Computed properties of Hf2Ti4CN3 (C2)

Hf2Ti4CN3 was built from HfTi2N2 (Immm) by replacing 25% of the N by C in an ordered pattern.

Method
Structure relaxed by r2SCAN in our DFT code. Also run on that structure: RPA@r2SCAN (VASP). Relaxed separately: PBEsol (our DFT code).

Computing times, on virtual CPUs of a shared AMD EPYC server
Method | k-points | One run
r2SCAN (our DFT code) | 7×6×7 | 1.8 min on 1 CPU
PBEsol (our DFT code) | 7×6×7 | 77 s on 1 CPU
r2SCAN+SOC (our DFT code) | 7×6×7 | 2.6 min on 2 CPUs
RPA@r2SCAN (VASP) | n/a | not given
One run is the wall time to compute the 10-atom cell from scratch, at fixed geometry with those k-points, plus any analysis of its bands, orbitals and charges, which differs between methods. The RPA's time for a cell covers about twenty starts of its program, on the primitive cell and several k-meshes, which count as one run.

The formation energy's elemental references include diamond-cubic C. The RPA's numerical error is about 5 meV per atom in a crystal with a clear gap and 15 in one without, or at times three times that, so it doesn't resolve smaller differences. The density of states is a broadened average over interpolated bands, and can be 20% or more from the value at the Fermi level itself.

Properties
Property | r2SCAN | PBEsol | RPA@r2SCAN
Formation energy (eV/atom) | −1.515 | −1.490 | −1.364
Volume per atom (Å³) | 12.52 | 12.29 | n/a
Bulk modulus (GPa) | n/a | 206 | n/a
Density of states within 0.4 eV of E_F (states/eV per atom) | 0.36 | 0.38 | n/a

It has no band gap in r2SCAN, and the states at the Fermi level are mainly Ti d.

Stability
At 0 K, r2SCAN finds no imaginary vibration at the zone centre. Its r2SCAN energy of mixing from HfTi2N2 and HfTi2C2 in the Immm structure is −22 meV/atom. In RPA@r2SCAN (VASP), at the r2SCAN geometry, this crystal's energy of mixing from HfTi2N2 and HfTi2C2 in the Immm structure is −19.2 meV/atom. Between two structures, the frozen 4f shell of Hf can add up to 5 meV per atom for each 1% by which their volumes differ.

Structure
data_Hf2Ti4CN3
_symmetry_space_group_name_H-M 'C2'
_symmetry_Int_Tables_number 5
_cell_length_a 5.196
_cell_length_b 9.65
_cell_length_c 5.195
_cell_angle_alpha 90
_cell_angle_beta 105.96
_cell_angle_gamma 90
loop_
_atom_site_label
_atom_site_fract_x
_atom_site_fract_y
_atom_site_fract_z
C1 0 0.9164 0.5
N1 0 0.4158 0
N2 0 0.5839 0.5
N3 0 0.0838 0
Ti1 0.2488 0.5608 0.2486
Ti2 0.2504 0.9393 0.2494
Hf1 0.2495 0.2499 0.2507